Relaxed structures: TiTaCo3Cu

In TiTaCo3Cu, one Ti atom in 4 was replaced by Sc, Zr or Hf. All runs used one cell of 24 atoms, in which the atoms and the lattice relaxed.

TiTaCo3Cu (R3m), relaxed in HSE12:
{"group": "R3m", "cell": {"a": 4.81, "c": 11.111}, "sites": [["Co", "9b", 0.1675, 0.335, 0.4593], ["Cu", "3a", 0, 0, 0.6257], ["Ta", "3a", 0, 0, 0.2551], ["Ti", "3a", 0, 0, 0.9912]]}

Sc substituting for Ti in TiTaCo3Cu (R3m), 1 in 4, relaxed in r2SCAN:
{"group": "R3m", "cell": {"a": 9.557, "c": 11.384}, "sites": [["Co", "9b", 0.0836, 0.1672, 0.5429], ["Co", "9b", 0.1682, 0.0841, 0.2129], ["Co", "18c", 0.0811, 0.4134, 0.5368], ["Cu", "3a", 0, 0, 0.3765], ["Cu", "9b", 0.1691, 0.3382, 0.7063], ["Sc", "3a", 0, 0, 0.0024], ["Ta", "3a", 0, 0, 0.749], ["Ta", "9b", 0.1709, 0.3417, 0.0863], ["Ti", "9b", 0.1677, 0.3353, 0.3354]]}

Sc substituting for Ti in TiTaCo3Cu (R3m), 1 in 4, relaxed in PBEsol:
{"group": "R3m", "cell": {"a": 9.511, "c": 11.357}, "sites": [["Co", "9b", 0.0836, 0.1672, 0.543], ["Co", "9b", 0.1682, 0.0841, 0.2129], ["Co", "18c", 0.0813, 0.4137, 0.5365], ["Cu", "3a", 0, 0, 0.3766], ["Cu", "9b", 0.1694, 0.3388, 0.7061], ["Sc", "3a", 0, 0, 0.0021], ["Ta", "3a", 0, 0, 0.7491], ["Ta", "9b", 0.1706, 0.3413, 0.087], ["Ti", "9b", 0.1676, 0.3352, 0.3355]]}

Sc substituting for Ti in TiTaCo3Cu (R3m), 1 in 4, relaxed in r2SCAN+rVV10:
{"group": "R3m", "cell": {"a": 9.527, "c": 11.351}, "sites": [["Co", "9b", 0.0836, 0.1672, 0.5428], ["Co", "9b", 0.1681, 0.0841, 0.2127], ["Co", "18c", 0.0812, 0.4135, 0.5369], ["Cu", "3a", 0, 0, 0.3764], ["Cu", "9b", 0.169, 0.338, 0.7063], ["Sc", "3a", 0, 0, 0.0022], ["Ta", "3a", 0, 0, 0.7492], ["Ta", "9b", 0.1706, 0.3413, 0.0863], ["Ti", "9b", 0.1676, 0.3353, 0.3354]]}

Sc substituting for Ti in TiTaCo3Cu (R3m), 1 in 4, relaxed in HSE06:
{"group": "R3m", "cell": {"a": 9.623, "c": 11.219}, "sites": [["Co", "9b", 0.0834, 0.1669, 0.5419], ["Co", "9b", 0.1683, 0.0841, 0.2124], ["Co", "18c", 0.0815, 0.4135, 0.5376], ["Cu", "3a", 0, 0, 0.3759], ["Cu", "9b", 0.1684, 0.3368, 0.7068], ["Sc", "3a", 0, 0, 0.0045], ["Ta", "3a", 0, 0, 0.7451], ["Ta", "9b", 0.1708, 0.3417, 0.0828], ["Ti", "9b", 0.1678, 0.3356, 0.3391]]}

Zr substituting for Ti in TiTaCo3Cu (R3m), 1 in 4, relaxed in r2SCAN:
{"group": "R3m", "cell": {"a": 9.575, "c": 11.388}, "sites": [["Co", "9b", 0.0838, 0.1676, 0.5408], ["Co", "9b", 0.1681, 0.084, 0.2107], ["Co", "18c", 0.0809, 0.4139, 0.5393], ["Cu", "3a", 0, 0, 0.3747], ["Cu", "9b", 0.0001, 0.5001, 0.3738], ["Ta", "3a", 0, 0, 0.7423], ["Ta", "9b", 0.1706, 0.3412, 0.0873], ["Ti", "9b", 0.0008, 0.5004, 0.0035], ["Zr", "3a", 0, 0, 0.9989]]}

Zr substituting for Ti in TiTaCo3Cu (R3m), 1 in 4, relaxed in PBEsol:
{"group": "R3m", "cell": {"a": 9.528, "c": 11.363}, "sites": [["Co", "9b", 0.0837, 0.1674, 0.5409], ["Co", "9b", 0.168, 0.084, 0.2106], ["Co", "18c", 0.0811, 0.4141, 0.5391], ["Cu", "3a", 0, 0, 0.3747], ["Cu", "9b", 0.1667, 0.3334, 0.7071], ["Ta", "3a", 0, 0, 0.7429], ["Ta", "9b", 0.1704, 0.3408, 0.0877], ["Ti", "9b", 0.0007, 0.5003, 0.0034], ["Zr", "3a", 0, 0, 0.9988]]}

Zr substituting for Ti in TiTaCo3Cu (R3m), 1 in 4, relaxed in r2SCAN+rVV10:
{"group": "R3m", "cell": {"a": 9.547, "c": 11.355}, "sites": [["Co", "9b", 0.0838, 0.1675, 0.5409], ["Co", "9b", 0.168, 0.084, 0.2107], ["Co", "18c", 0.081, 0.4139, 0.5394], ["Cu", "3a", 0, 0, 0.3747], ["Cu", "9b", 0.0002, 0.5001, 0.3739], ["Ta", "3a", 0, 0, 0.7427], ["Ta", "9b", 0.1705, 0.3411, 0.0871], ["Ti", "9b", 0.0007, 0.5003, 0.0032], ["Zr", "3a", 0, 0, 0.999]]}

Zr substituting for Ti in TiTaCo3Cu (R3m), 1 in 4, relaxed in HSE06 (doubtful: the cells may differ in a second way, such as a distortion that only some of them made, so their differences needn't come from the stated change):
{"group": "R3m", "cell": {"a": 9.643, "c": 11.249}, "sites": [["Co", "9b", 0.0843, 0.1686, 0.5363], ["Co", "9b", 0.1656, 0.0828, 0.2057], ["Co", "18c", 0.0015, 0.2551, 0.8771], ["Cu", "3a", 0, 0, 0.3712], ["Cu", "9b", 0.0059, 0.5029, 0.375], ["Ta", "3a", 0, 0, 0.7245], ["Ta", "9b", 0.1674, 0.3349, 0.0873], ["Ti", "9b", 0.0033, 0.5016, 0.0129], ["Zr", "3a", 0, 0, 0.99]]}

Hf substituting for Ti in TiTaCo3Cu (R3m), 1 in 4, relaxed in r2SCAN:
{"group": "R3m", "cell": {"a": 9.566, "c": 11.377}, "sites": [["Co", "9b", 0.0838, 0.1676, 0.5408], ["Co", "9b", 0.1674, 0.0837, 0.2098], ["Co", "18c", 0.0817, 0.4148, 0.5396], ["Cu", "3a", 0, 0, 0.3745], ["Cu", "9b", 0.1668, 0.3335, 0.7072], ["Hf", "3a", 0, 0, 0.9992], ["Ta", "3a", 0, 0, 0.7429], ["Ta", "9b", 0.1699, 0.3399, 0.0871], ["Ti", "9b", 0.0009, 0.5005, 0.0037]]}

Hf substituting for Ti in TiTaCo3Cu (R3m), 1 in 4, relaxed in PBEsol:
{"group": "R3m", "cell": {"a": 9.521, "c": 11.353}, "sites": [["Co", "9b", 0.0837, 0.1674, 0.5409], ["Co", "9b", 0.1675, 0.0837, 0.2099], ["Co", "18c", 0.0819, 0.4148, 0.5393], ["Cu", "3a", 0, 0, 0.3746], ["Cu", "9b", 0.1669, 0.3338, 0.7071], ["Hf", "3a", 0, 0, 0.9991], ["Ta", "3a", 0, 0, 0.7435], ["Ta", "9b", 0.1699, 0.3398, 0.0876], ["Ti", "9b", 0.0008, 0.5004, 0.0035]]}

Hf substituting for Ti in TiTaCo3Cu (R3m), 1 in 4, relaxed in r2SCAN+rVV10:
{"group": "R3m", "cell": {"a": 9.537, "c": 11.344}, "sites": [["Co", "9b", 0.0838, 0.1675, 0.5409], ["Co", "9b", 0.1674, 0.0837, 0.2098], ["Co", "18c", 0.0818, 0.4148, 0.5397], ["Cu", "3a", 0, 0, 0.3746], ["Cu", "9b", 0.1667, 0.3335, 0.7073], ["Hf", "3a", 0, 0, 0.9993], ["Ta", "3a", 0, 0, 0.7433], ["Ta", "9b", 0.1699, 0.3398, 0.0868], ["Ti", "9b", 0.0008, 0.5004, 0.0033]]}

Hf substituting for Ti in TiTaCo3Cu (R3m), 1 in 4, relaxed in HSE06 (doubtful: the cells may differ in a second way, such as a distortion that only some of them made, so their differences needn't come from the stated change):
{"group": "R3m", "cell": {"a": 9.641, "c": 11.235}, "sites": [["Co", "9b", 0.0843, 0.1686, 0.536], ["Co", "9b", 0.1651, 0.0826, 0.2048], ["Co", "18c", 0.0016, 0.2546, 0.8776], ["Cu", "3a", 0, 0, 0.3709], ["Cu", "9b", 0.0062, 0.5031, 0.375], ["Hf", "3a", 0, 0, 0.9901], ["Ta", "3a", 0, 0, 0.7245], ["Ta", "9b", 0.1667, 0.3334, 0.0871], ["Ti", "9b", 0.0034, 0.5017, 0.0134]]}

Hf substituting for Ti in TiTaCo3Cu (R3m), 1 in 4, relaxed in HSE12 (doubtful: the cells may differ in a second way, such as a distortion that only some of them made, so their differences needn't come from the stated change):
{"group": "R3m", "cell": {"a": 9.663, "c": 11.205}, "sites": [["Co", "9b", 0.0846, 0.1691, 0.5352], ["Co", "9b", 0.1643, 0.0822, 0.2042], ["Co", "18c", 0.0019, 0.255, 0.8786], ["Cu", "3a", 0, 0, 0.3705], ["Cu", "9b", 0.007, 0.5035, 0.3755], ["Hf", "3a", 0, 0, 0.9899], ["Ta", "3a", 0, 0, 0.7217], ["Ta", "9b", 0.1674, 0.3348, 0.0853], ["Ti", "9b", 0.0013, 0.5006, 0.0152]]}
